Relaxed structures: W3Ge2Si4

Films of W3Ge2Si4 with (010) faces were cut to different thicknesses. Each has the bulk's composition, and bare surfaces. Indices refer to the conventional cell of the ordered crystal (C2/m). On the tetragonal axes of the simpler crystal in which Si and Ge aren't told apart, (010) is of the type {110}. The in-plane lattice was held at the bulk's, and all atoms relaxed.

W3Ge2Si4 (C2/m), relaxed in LDA (GPAW):
{"group": "C2/m", "cell": {"a": 7.89, "b": 4.556, "c": 7.892, "beta": 119.99}, "sites": [["Ge", "4i", 0.1683, 0, 0.6704], ["Si", "4i", 0.0038, 0.5, 0.3341], ["Si", "4i", 0.1658, 0, 0.0048], ["W", "2b", 0, 0.5, 0], ["W", "4i", 0.1682, 0, 0.3314]]}

The (010) surface of W3Ge2Si4 (C2/m), 4.6 Å film, relaxed in LDA (GPAW):
18
Lattice="7.8919 -0.001 0 -3.9434 6.8343 0 0 0 15.2817" pbc="T T F"
Ge 1.163 2.327 6.112
Ge 2.785 4.507 6.112
Si 5.265 0.124 6.32
Si -1.316 6.709 6.32
W 0 0 6.503
Si 6.504 2.333 6.597
Si -2.555 4.5 6.597
W 3.914 2.22 6.902
W 0.034 4.613 6.902
W 2.006 1.196 8.379
W 1.942 5.637 8.379
Si -0.584 1.083 8.685
Si 4.532 5.751 8.685
W -1.972 3.417 8.779
Si 0.656 3.292 8.962
Si 3.293 3.541 8.962
Ge 4.757 1.09 9.169
Ge -0.808 5.744 9.169

The (010) surface of W3Ge2Si4 (C2/m), 6.8 Å film, relaxed in LDA (GPAW):
27
Lattice="7.8919 -0.001 0 -3.9434 6.8343 0 0 0 17.5634" pbc="T T F"
Ge 1.328 2.213 6.309
Ge 2.62 4.62 6.309
Si 2.614 0.022 6.48
Si 6.534 2.31 6.499
Si -2.586 4.523 6.499
Si 1.334 6.812 6.48
W 0 0 6.681
W 3.97 2.279 6.664
W -0.021 4.554 6.664
Ge 4.635 1.136 8.782
Si -0.607 1.152 8.782
W 1.948 1.16 8.782
W -1.972 3.417 8.782
Si 0.674 3.428 8.782
Si 3.274 3.406 8.782
Ge -0.687 5.698 8.782
W 2.001 5.674 8.782
Si 4.556 5.681 8.782
W 0 0 10.882
W 3.97 2.279 10.9
W -0.021 4.554 10.9
Si 2.614 0.022 11.083
Si 6.534 2.31 11.064
Si -2.586 4.523 11.064
Si 1.334 6.812 11.083
Ge 1.328 2.213 11.254
Ge 2.62 4.62 11.254

The (010) surface of W3Ge2Si4 (C2/m), 9.1 Å film, relaxed in LDA (GPAW):
36
Lattice="7.8919 -0.001 0 -3.9434 6.8343 0 0 0 19.8452" pbc="T T F"
Ge 1.35 2.19 6.295
Ge 2.598 4.643 6.295
Si 2.608 0.005 6.48
Si 6.538 2.333 6.51
Si -2.59 4.501 6.51
Si 1.341 6.828 6.48
W 3.976 2.266 6.634
W -0.027 4.567 6.634
W 0 0 6.665
Si 0.665 3.433 8.734
Si 3.283 3.401 8.734
W 1.953 1.149 8.79
Ge 4.629 1.141 8.792
Si -0.617 1.151 8.774
W -1.972 3.417 8.834
Ge -0.68 5.692 8.792
W 1.996 5.685 8.79
Si 4.565 5.682 8.774
W 0 0 11.012
Si 2.637 0.016 11.111
Ge 1.292 2.275 11.053
W 3.968 2.267 11.055
Si 6.537 2.265 11.071
Si -2.589 4.569 11.071
W -0.019 4.566 11.055
Ge 2.657 4.559 11.053
Si 1.312 6.818 11.111
W 1.945 1.15 13.211
W -1.972 3.417 13.18
W 2.004 5.683 13.211
Si -0.618 1.083 13.335
Si 4.567 5.75 13.335
Si 0.636 3.422 13.365
Si 3.313 3.411 13.365
Ge 4.57 1.226 13.55
Ge -0.621 5.607 13.55
